Relaxed structures: TlHF2

A uniaxial stress strained TlHF2 along [0001]. Positive strain is tensile. Indices refer to the conventional cell of the ordered crystal (R-3m). The atoms and the rest of the lattice relaxed, so that the only stress is the imposed one.

TlHF2 (R-3m), relaxed in r2SCAN (our DFT code):
{"group": "R-3m", "cell": {"a": 4.281, "c": 14.674}, "sites": [["F", "6c", 0, 0, 0.4225], ["H", "3b", 0, 0, 0.5], ["Tl", "3a", 0, 0, 0]]}

TlHF2 (R-3m), relaxed in vdW-DF3-opt2 (Quantum ESPRESSO):
{"group": "R-3m", "cell": {"a": 4.281, "c": 14.755}, "sites": [["F", "6c", 0, 0, 0.422], ["H", "3b", 0, 0, 0.5], ["Tl", "3a", 0, 0, 0]]}

TlHF2 (R-3m), -1% uniaxial strain along [0001], relaxed in r2SCAN (our DFT code):
{"group": "R-3m", "cell": {"a": 4.3, "c": 14.54}, "sites": [["F", "6c", 0, 0, 0.4218], ["H", "3b", 0, 0, 0.5], ["Tl", "3a", 0, 0, 0]]}

TlHF2 (R-3m), -1% uniaxial strain along [0001], relaxed in PBEsol (our DFT code):
{"group": "R-3m", "cell": {"a": 4.271, "c": 14.619}, "sites": [["F", "6c", 0, 0, 0.4217], ["H", "3b", 0, 0, 0.5], ["Tl", "3a", 0, 0, 0]]}

TlHF2 (R-3m), -1% uniaxial strain along [0001], relaxed in vdW-DF3-opt2 (Quantum ESPRESSO):
{"group": "R-3m", "cell": {"a": 4.302, "c": 14.598}, "sites": [["F", "6c", 0, 0, 0.4212], ["H", "3b", 0, 0, 0.5], ["Tl", "3a", 0, 0, 0]]}

TlHF2 (R-3m), -0.5% uniaxial strain along [0001], relaxed in r2SCAN (our DFT code):
{"group": "R-3m", "cell": {"a": 4.29, "c": 14.613}, "sites": [["F", "6c", 0, 0, 0.4222], ["H", "3b", 0, 0, 0.5], ["Tl", "3a", 0, 0, 0]]}

TlHF2 (R-3m), -0.5% uniaxial strain along [0001], relaxed in PBEsol (our DFT code):
{"group": "R-3m", "cell": {"a": 4.26, "c": 14.693}, "sites": [["F", "6c", 0, 0, 0.4221], ["H", "3b", 0, 0, 0.5], ["Tl", "3a", 0, 0, 0]]}

TlHF2 (R-3m), -0.5% uniaxial strain along [0001], relaxed in vdW-DF3-opt2 (Quantum ESPRESSO):
{"group": "R-3m", "cell": {"a": 4.292, "c": 14.672}, "sites": [["F", "6c", 0, 0, 0.4216], ["H", "3b", 0, 0, 0.5], ["Tl", "3a", 0, 0, 0]]}

TlHF2 (R-3m), +0.5% uniaxial strain along [0001], relaxed in r2SCAN (our DFT code):
{"group": "R-3m", "cell": {"a": 4.269, "c": 14.76}, "sites": [["F", "6c", 0, 0, 0.4229], ["H", "3b", 0, 0, 0.5], ["Tl", "3a", 0, 0, 0]]}

TlHF2 (R-3m), +0.5% uniaxial strain along [0001], relaxed in PBEsol (our DFT code):
{"group": "R-3m", "cell": {"a": 4.241, "c": 14.841}, "sites": [["F", "6c", 0, 0, 0.4228], ["H", "3b", 0, 0, 0.5], ["Tl", "3a", 0, 0, 0]]}

TlHF2 (R-3m), +0.5% uniaxial strain along [0001], relaxed in vdW-DF3-opt2 (Quantum ESPRESSO):
{"group": "R-3m", "cell": {"a": 4.273, "c": 14.82}, "sites": [["F", "6c", 0, 0, 0.4223], ["H", "3b", 0, 0, 0.5], ["Tl", "3a", 0, 0, 0]]}

TlHF2 (R-3m), +1% uniaxial strain along [0001], relaxed in r2SCAN (our DFT code):
{"group": "R-3m", "cell": {"a": 4.259, "c": 14.834}, "sites": [["F", "6c", 0, 0, 0.4233], ["H", "3b", 0, 0, 0.5], ["Tl", "3a", 0, 0, 0]]}

TlHF2 (R-3m), +1% uniaxial strain along [0001], relaxed in PBEsol (our DFT code):
{"group": "R-3m", "cell": {"a": 4.231, "c": 14.915}, "sites": [["F", "6c", 0, 0, 0.4232], ["H", "3b", 0, 0, 0.5], ["Tl", "3a", 0, 0, 0]]}

TlHF2 (R-3m), +1% uniaxial strain along [0001], relaxed in vdW-DF3-opt2 (Quantum ESPRESSO):
{"group": "R-3m", "cell": {"a": 4.263, "c": 14.893}, "sites": [["F", "6c", 0, 0, 0.4227], ["H", "3b", 0, 0, 0.5], ["Tl", "3a", 0, 0, 0]]}

TlHF2 (R-3m), +1% uniaxial strain along [0001], other dimensions held, relaxed in r2SCAN (our DFT code):
{"group": "R-3m", "cell": {"a": 4.28, "c": 14.834}, "sites": [["F", "6c", 0, 0, 0.4233], ["H", "3b", 0, 0, 0.5], ["Tl", "3a", 0, 0, 0]]}

TlHF2 (R-3m), +1% uniaxial strain along [0001], other dimensions held, relaxed in PBEsol (our DFT code):
{"group": "R-3m", "cell": {"a": 4.25, "c": 14.915}, "sites": [["F", "6c", 0, 0, 0.4232], ["H", "3b", 0, 0, 0.5], ["Tl", "3a", 0, 0, 0]]}

TlHF2 (R-3m), +1% uniaxial strain along [0001], other dimensions held, relaxed in vdW-DF3-opt2 (Quantum ESPRESSO):
{"group": "R-3m", "cell": {"a": 4.282, "c": 14.893}, "sites": [["F", "6c", 0, 0, 0.4226], ["H", "3b", 0, 0, 0.5], ["Tl", "3a", 0, 0, 0]]}
